Relaxed structures: NbIr

In NbIr, one Nb atom in 16 was replaced by Ti, Mo or Ta. All runs used one cell of 32 atoms, in which the atoms and the lattice relaxed.

NbIr (P4/mmm), relaxed in r2SCAN+SOC:
{"group": "P4/mmm", "cell": {"a": 2.859, "c": 3.874}, "sites": [["Ir", "1d", 0.5, 0.5, 0.5], ["Nb", "1a", 0, 0, 0]]}

Ti substituting for Nb in NbIr (P4/mmm), 1 in 16, relaxed in r2SCAN:
{"group": "I4/mmm", "cell": {"a": 8.103, "c": 15.391}, "sites": [["Ir", "16n", 0, 0.2485, 0.1219], ["Ir", "16n", 0, 0.2499, 0.3738], ["Nb", "2b", 0, 0, 0.5], ["Nb", "4c", 0, 0.5, 0], ["Nb", "4d", 0, 0.5, 0.25], ["Nb", "4e", 0, 0, 0.2482], ["Nb", "8f", 0.25, 0.25, 0.25], ["Nb", "8h", 0.2446, 0.2446, 0.5], ["Ti", "2a", 0, 0, 0]]}

Ti substituting for Nb in NbIr (P4/mmm), 1 in 16, relaxed in PBEsol:
{"group": "I4/mmm", "cell": {"a": 8.038, "c": 15.363}, "sites": [["Ir", "16n", 0, 0.2487, 0.1228], ["Ir", "16n", 0, 0.2498, 0.3742], ["Nb", "2b", 0, 0, 0.5], ["Nb", "4c", 0, 0.5, 0], ["Nb", "4d", 0, 0.5, 0.25], ["Nb", "4e", 0, 0, 0.2486], ["Nb", "8f", 0.25, 0.25, 0.25], ["Nb", "8h", 0.2463, 0.2463, 0.5], ["Ti", "2a", 0, 0, 0]]}

Ti substituting for Nb in NbIr (P4/mmm), 1 in 16, relaxed in r2SCAN+SOC:
{"group": "I4/mmm", "cell": {"a": 8.096, "c": 15.416}, "sites": [["Ir", "16n", 0, 0.2485, 0.1219], ["Ir", "16n", 0, 0.2498, 0.3737], ["Nb", "2b", 0, 0, 0.5], ["Nb", "4c", 0, 0.5, 0], ["Nb", "4d", 0, 0.5, 0.25], ["Nb", "4e", 0, 0, 0.2481], ["Nb", "8f", 0.25, 0.25, 0.25], ["Nb", "8h", 0.2447, 0.2447, 0.5], ["Ti", "2a", 0, 0, 0]]}

Ti substituting for Nb in NbIr (P4/mmm), 1 in 16, relaxed in HSE06:
{"group": "I4/mmm", "cell": {"a": 8.082, "c": 15.278}, "sites": [["Ir", "16n", 0, 0.248, 0.1199], ["Ir", "16n", 0, 0.2498, 0.3733], ["Nb", "2b", 0, 0, 0.5], ["Nb", "4c", 0, 0.5, 0], ["Nb", "4d", 0, 0.5, 0.25], ["Nb", "4e", 0, 0, 0.2472], ["Nb", "8f", 0.25, 0.25, 0.25], ["Nb", "8h", 0.2411, 0.2411, 0.5], ["Ti", "2a", 0, 0, 0]]}

Mo substituting for Nb in NbIr (P4/mmm), 1 in 16, relaxed in r2SCAN:
{"group": "I4/mmm", "cell": {"a": 8.082, "c": 15.47}, "sites": [["Ir", "16n", 0, 0.2483, 0.1263], ["Ir", "16n", 0, 0.2499, 0.3792], ["Mo", "2a", 0, 0, 0], ["Nb", "2b", 0, 0, 0.5], ["Nb", "4c", 0, 0.5, 0], ["Nb", "4d", 0, 0.5, 0.25], ["Nb", "4e", 0, 0, 0.2534], ["Nb", "8f", 0.25, 0.25, 0.25], ["Nb", "8h", 0.2367, 0.2367, 0]]}

Mo substituting for Nb in NbIr (P4/mmm), 1 in 16, relaxed in PBEsol:
{"group": "I4/mmm", "cell": {"a": 8.016, "c": 15.44}, "sites": [["Ir", "16n", 0, 0.2481, 0.1258], ["Ir", "16n", 0, 0.2501, 0.3778], ["Mo", "2a", 0, 0, 0], ["Nb", "2b", 0, 0, 0.5], ["Nb", "4c", 0, 0.5, 0], ["Nb", "4d", 0, 0.5, 0.25], ["Nb", "4e", 0, 0, 0.2529], ["Nb", "8f", 0.25, 0.25, 0.25], ["Nb", "8h", 0.2393, 0.2393, 0]]}

Mo substituting for Nb in NbIr (P4/mmm), 1 in 16, relaxed in r2SCAN+SOC:
{"group": "I4/mmm", "cell": {"a": 8.072, "c": 15.502}, "sites": [["Ir", "16n", 0, 0.2481, 0.1262], ["Ir", "16n", 0, 0.2499, 0.3789], ["Mo", "2a", 0, 0, 0], ["Nb", "2b", 0, 0, 0.5], ["Nb", "4c", 0, 0.5, 0], ["Nb", "4d", 0, 0.5, 0.25], ["Nb", "4e", 0, 0, 0.2535], ["Nb", "8f", 0.25, 0.25, 0.25], ["Nb", "8h", 0.237, 0.237, 0]]}

Mo substituting for Nb in NbIr (P4/mmm), 1 in 16, relaxed in HSE06:
{"group": "I4/mmm", "cell": {"a": 8.059, "c": 15.367}, "sites": [["Ir", "16n", 0, 0.2486, 0.1269], ["Ir", "16n", 0, 0.2494, 0.3813], ["Mo", "2a", 0, 0, 0], ["Nb", "2b", 0, 0, 0.5], ["Nb", "4c", 0, 0.5, 0], ["Nb", "4d", 0, 0.5, 0.25], ["Nb", "4e", 0, 0, 0.2542], ["Nb", "8f", 0.25, 0.25, 0.25], ["Nb", "8h", 0.233, 0.233, 0]]}

Ta substituting for Nb in NbIr (P4/mmm), 1 in 16, relaxed in r2SCAN:
{"group": "I4/mmm", "cell": {"a": 8.099, "c": 15.458}, "sites": [["Ir", "16n", 0, 0.2494, 0.1226], ["Ir", "16n", 0, 0.2503, 0.3736], ["Nb", "2b", 0, 0, 0.5], ["Nb", "4c", 0, 0.5, 0], ["Nb", "4d", 0, 0.5, 0.25], ["Nb", "4e", 0, 0, 0.2493], ["Nb", "8f", 0.25, 0.25, 0.25], ["Nb", "8h", 0.2432, 0.2432, 0.5], ["Ta", "2a", 0, 0, 0]]}

Ta substituting for Nb in NbIr (P4/mmm), 1 in 16, relaxed in PBEsol:
{"group": "I4/mmm", "cell": {"a": 8.035, "c": 15.426}, "sites": [["Ir", "16n", 0, 0.2496, 0.1236], ["Ir", "16n", 0, 0.2502, 0.3741], ["Nb", "2b", 0, 0, 0.5], ["Nb", "4c", 0, 0.5, 0], ["Nb", "4d", 0, 0.5, 0.25], ["Nb", "4e", 0, 0, 0.2495], ["Nb", "8f", 0.25, 0.25, 0.25], ["Nb", "8h", 0.2455, 0.2455, 0.5], ["Ta", "2a", 0, 0, 0]]}

Ta substituting for Nb in NbIr (P4/mmm), 1 in 16, relaxed in r2SCAN+SOC:
{"group": "I4/mmm", "cell": {"a": 8.091, "c": 15.483}, "sites": [["Ir", "16n", 0, 0.2493, 0.1227], ["Ir", "16n", 0, 0.2503, 0.3736], ["Nb", "2b", 0, 0, 0.5], ["Nb", "4c", 0, 0.5, 0], ["Nb", "4d", 0, 0.5, 0.25], ["Nb", "4e", 0, 0, 0.2491], ["Nb", "8f", 0.25, 0.25, 0.25], ["Nb", "8h", 0.2435, 0.2435, 0.5], ["Ta", "2a", 0, 0, 0]]}

Ta substituting for Nb in NbIr (P4/mmm), 1 in 16, relaxed in HSE06:
{"group": "I4/mmm", "cell": {"a": 8.069, "c": 15.379}, "sites": [["Ir", "16n", 0, 0.2494, 0.1214], ["Ir", "16n", 0, 0.2505, 0.3729], ["Nb", "2b", 0, 0, 0.5], ["Nb", "4c", 0, 0.5, 0], ["Nb", "4d", 0, 0.5, 0.25], ["Nb", "4e", 0, 0, 0.2486], ["Nb", "8f", 0.25, 0.25, 0.25], ["Nb", "8h", 0.24, 0.24, 0.5], ["Ta", "2a", 0, 0, 0]]}
